Relaxed structures: AuInSb

In AuInSb, every Au atom was replaced by Cu, Pd or Ag. Each began in the structure of AuInSb, and the atoms and the lattice relaxed within its symmetry.

AuInSb (P4/nmm), relaxed in r2SCAN (our DFT code):
{"group": "P4/nmm", "origin": 2, "cell": {"a": 4.747, "c": 6.673}, "sites": [["Au", "2c", 0.25, 0.25, 0.2361], ["In", "2a", 0.25, 0.75, 0], ["Sb", "2b", 0.25, 0.75, 0.5]]}

AuInSb (P4/nmm), relaxed in AM05 (VASP):
{"group": "P4/nmm", "origin": 2, "cell": {"a": 4.697, "c": 6.656}, "sites": [["Au", "2c", 0.25, 0.25, 0.2412], ["In", "2a", 0.25, 0.75, 0], ["Sb", "2b", 0.25, 0.75, 0.5]]}

AuInSb (P4/nmm), relaxed in rSCAN (VASP):
{"group": "P4/nmm", "origin": 2, "cell": {"a": 4.745, "c": 6.696}, "sites": [["Au", "2c", 0.25, 0.25, 0.2367], ["In", "2a", 0.25, 0.75, 0], ["Sb", "2b", 0.25, 0.75, 0.5]]}

AuInSb (P4/nmm), relaxed in OFR2 (VASP):
{"group": "P4/nmm", "origin": 2, "cell": {"a": 4.71, "c": 6.637}, "sites": [["Au", "2c", 0.25, 0.25, 0.2374], ["In", "2a", 0.25, 0.75, 0], ["Sb", "2b", 0.25, 0.75, 0.5]]}

CuInSb (P4/nmm), relaxed in PBEsol (our DFT code):
{"group": "P4/nmm", "origin": 2, "cell": {"a": 4.52, "c": 6.37}, "sites": [["Cu", "2c", 0.25, 0.25, 0.2517], ["In", "2a", 0.25, 0.75, 0], ["Sb", "2b", 0.25, 0.75, 0.5]]}

CuInSb (P4/nmm), relaxed in AM05 (VASP):
{"group": "P4/nmm", "origin": 2, "cell": {"a": 4.522, "c": 6.375}, "sites": [["Cu", "2c", 0.25, 0.25, 0.2525], ["In", "2a", 0.25, 0.75, 0], ["Sb", "2b", 0.25, 0.75, 0.5]]}

CuInSb (P4/nmm), relaxed in rSCAN (VASP):
{"group": "P4/nmm", "origin": 2, "cell": {"a": 4.567, "c": 6.39}, "sites": [["Cu", "2c", 0.25, 0.25, 0.2501], ["In", "2a", 0.25, 0.75, 0], ["Sb", "2b", 0.25, 0.75, 0.5]]}

CuInSb (P4/nmm), relaxed in OFR2 (VASP):
{"group": "P4/nmm", "origin": 2, "cell": {"a": 4.527, "c": 6.351}, "sites": [["Cu", "2c", 0.25, 0.25, 0.2506], ["In", "2a", 0.25, 0.75, 0], ["Sb", "2b", 0.25, 0.75, 0.5]]}

PdInSb (P4/nmm), relaxed in PBEsol (our DFT code):
{"group": "P4/nmm", "origin": 2, "cell": {"a": 4.571, "c": 6.403}, "sites": [["In", "2a", 0.25, 0.75, 0], ["Pd", "2c", 0.25, 0.25, 0.252], ["Sb", "2b", 0.25, 0.75, 0.5]]}

PdInSb (P4/nmm), relaxed in AM05 (VASP):
{"group": "P4/nmm", "origin": 2, "cell": {"a": 4.568, "c": 6.402}, "sites": [["In", "2a", 0.25, 0.75, 0], ["Pd", "2c", 0.25, 0.25, 0.2533], ["Sb", "2b", 0.25, 0.75, 0.5]]}

PdInSb (P4/nmm), relaxed in rSCAN (VASP):
{"group": "P4/nmm", "origin": 2, "cell": {"a": 4.607, "c": 6.445}, "sites": [["In", "2a", 0.25, 0.75, 0], ["Pd", "2c", 0.25, 0.25, 0.2504], ["Sb", "2b", 0.25, 0.75, 0.5]]}

PdInSb (P4/nmm), relaxed in OFR2 (VASP):
{"group": "P4/nmm", "origin": 2, "cell": {"a": 4.576, "c": 6.397}, "sites": [["In", "2a", 0.25, 0.75, 0], ["Pd", "2c", 0.25, 0.25, 0.2506], ["Sb", "2b", 0.25, 0.75, 0.5]]}

AgInSb (P4/nmm), relaxed in PBEsol (our DFT code):
{"group": "P4/nmm", "origin": 2, "cell": {"a": 4.72, "c": 6.638}, "sites": [["Ag", "2c", 0.25, 0.25, 0.2449], ["In", "2a", 0.25, 0.75, 0], ["Sb", "2b", 0.25, 0.75, 0.5]]}

AgInSb (P4/nmm), relaxed in AM05 (VASP):
{"group": "P4/nmm", "origin": 2, "cell": {"a": 4.722, "c": 6.644}, "sites": [["Ag", "2c", 0.25, 0.25, 0.2459], ["In", "2a", 0.25, 0.75, 0], ["Sb", "2b", 0.25, 0.75, 0.5]]}

AgInSb (P4/nmm), relaxed in rSCAN (VASP):
{"group": "P4/nmm", "origin": 2, "cell": {"a": 4.782, "c": 6.672}, "sites": [["Ag", "2c", 0.25, 0.25, 0.2425], ["In", "2a", 0.25, 0.75, 0], ["Sb", "2b", 0.25, 0.75, 0.5]]}

AgInSb (P4/nmm), relaxed in OFR2 (VASP):
{"group": "P4/nmm", "origin": 2, "cell": {"a": 4.735, "c": 6.619}, "sites": [["Ag", "2c", 0.25, 0.25, 0.2431], ["In", "2a", 0.25, 0.75, 0], ["Sb", "2b", 0.25, 0.75, 0.5]]}

CuInSb (P4/nmm), held on the lattice of AuInSb, relaxed in r2SCAN (our DFT code):
{"group": "P4/nmm", "origin": 2, "cell": {"a": 4.747, "c": 6.674}, "sites": [["Cu", "2c", 0.25, 0.25, 0.2567], ["In", "2a", 0.25, 0.75, 0], ["Sb", "2b", 0.25, 0.75, 0.5]]}

CuInSb (P4/nmm), held on the lattice of AuInSb, relaxed in PBEsol (our DFT code):
{"group": "P4/nmm", "origin": 2, "cell": {"a": 4.7, "c": 6.657}, "sites": [["Cu", "2c", 0.25, 0.25, 0.2582], ["In", "2a", 0.25, 0.75, 0], ["Sb", "2b", 0.25, 0.75, 0.5]]}

CuInSb (P4/nmm), held on the lattice of AuInSb, relaxed in AM05 (VASP):
{"group": "P4/nmm", "origin": 2, "cell": {"a": 4.697, "c": 6.657}, "sites": [["Cu", "2c", 0.25, 0.25, 0.2594], ["In", "2a", 0.25, 0.75, 0], ["Sb", "2b", 0.25, 0.75, 0.5]]}

CuInSb (P4/nmm), held on the lattice of AuInSb, relaxed in rSCAN (VASP):
{"group": "P4/nmm", "origin": 2, "cell": {"a": 4.746, "c": 6.696}, "sites": [["Cu", "2c", 0.25, 0.25, 0.2586], ["In", "2a", 0.25, 0.75, 0], ["Sb", "2b", 0.25, 0.75, 0.5]]}

CuInSb (P4/nmm), held on the lattice of AuInSb, relaxed in OFR2 (VASP):
{"group": "P4/nmm", "origin": 2, "cell": {"a": 4.71, "c": 6.637}, "sites": [["Cu", "2c", 0.25, 0.25, 0.2558], ["In", "2a", 0.25, 0.75, 0], ["Sb", "2b", 0.25, 0.75, 0.5]]}
